Relaxed structures: SiGe5N8

One point defect at a time was put into SiGe5N8: N vacancy (site 4 of 8); H interstitial. The perfect cell has 28 atoms. Its lattice was held, and the atoms relaxed.

SiGe5N8 (Pm), relaxed in LDA (GPAW):
{"group": "Pm", "cell": {"a": 7.946, "b": 3.043, "c": 7.96, "beta": 119.88}, "sites": [["Ge", "1a", 0.4088, 0, 0.1702], ["Ge", "1a", 0.8298, 0, 0.24], ["Ge", "1b", 0.1639, 0.5, 0.7605], ["Ge", "1b", 0.237, 0.5, 0.4067], ["Ge", "1b", 0.5977, 0.5, 0.8275], ["N", "1a", 0.0143, 0, 0.6954], ["N", "1a", 0.3018, 0, 0.3274], ["N", "1a", 0.6694, 0, 0.3432], ["N", "1a", 0.675, 0, 0.9746], ["N", "1b", 0.3335, 0.5, 0.024], ["N", "1b", 0.3337, 0.5, 0.6676], ["N", "1b", 0.6982, 0.5, 0.6597], ["N", "1b", 0.9746, 0.5, 0.3118], ["Si", "1a", 0.7623, 0, 0.5914]]}

A neutral N vacancy (site 4 of 8) in SiGe5N8 (Pm), 28-atom cell, relaxed in LDA (GPAW):
27
Lattice="0 0 6.087 3.9764 6.8792 0 -3.9909 6.8876 0" pbc="T T T"
N -1.16 2.207 0.761
N 2.596 4.833 0.761
Si 1.425 8.049 0.761
Ge -1.696 8.348 0.761
N 0.018 9.052 0.761
Ge 0.247 10.889 0.761
Ge -1.43 5.802 2.218
Ge -0.307 2.797 2.281
N -0.01 4.614 2.288
Ge 1.695 5.295 2.283
N 1.424 7.144 2.283
N -2.568 9.005 2.26
N 1.143 11.447 2.255
N -1.162 2.209 3.804
N 2.583 4.802 3.804
N -1.517 6.714 3.804
Si 1.398 8.069 3.804
Ge -1.687 8.532 3.804
N 0.045 9.148 3.804
Ge 0.294 10.97 3.804
Ge -0.307 2.797 5.328
N -0.01 4.614 5.32
Ge 1.695 5.295 5.326
N 1.424 7.144 5.326
N -2.568 9.005 5.349
Ge -1.43 5.802 5.391
N 1.143 11.447 5.354

A neutral H interstitial in SiGe5N8 (Pm), 28-atom cell, relaxed in LDA (GPAW):
29
Lattice="0 0 6.087 3.9764 6.8792 0 -3.9909 6.8876 0" pbc="T T T"
N -1.205 2.114 0.761
N 2.789 5.069 0.761
H 3.311 5.981 0.761
N -1.63 6.647 0.761
Si 1.34 7.994 0.761
Ge -1.76 8.466 0.761
N -0.026 9.042 0.761
Ge 0.363 10.804 0.761
Ge -0.363 2.732 2.285
N -0.027 4.541 2.271
Ge 1.65 5.26 2.315
Ge -1.454 5.678 2.294
N 1.348 7.105 2.288
N -2.593 9.046 2.276
N 1.183 11.31 2.299
N -1.178 2.102 3.804
N 2.601 4.825 3.804
N -1.582 6.681 3.804
Si 1.352 8.017 3.804
Ge -1.735 8.506 3.804
N -0.003 9.081 3.804
Ge 0.254 10.883 3.804
Ge -0.363 2.732 5.324
N -0.027 4.541 5.337
Ge 1.65 5.26 5.294
Ge -1.454 5.678 5.315
N 1.348 7.105 5.321
N -2.593 9.046 5.332
N 1.183 11.31 5.31
